Relaxed structures: MgO

In MgO, every O atom was replaced by S or Se. Each began in the structure of MgO, and the atoms and the lattice relaxed within its symmetry.

MgO (Fm-3m), relaxed in SCAN (GPAW):
{"group": "Fm-3m", "cell": {"a": 4.203}, "sites": [["Mg", "4a", 0, 0, 0], ["O", "4b", 0, 0, 0.5]]}

MgSe (Fm-3m), relaxed in SCAN (GPAW):
{"group": "Fm-3m", "cell": {"a": 5.467}, "sites": [["Mg", "4a", 0, 0, 0], ["Se", "4b", 0, 0, 0.5]]}
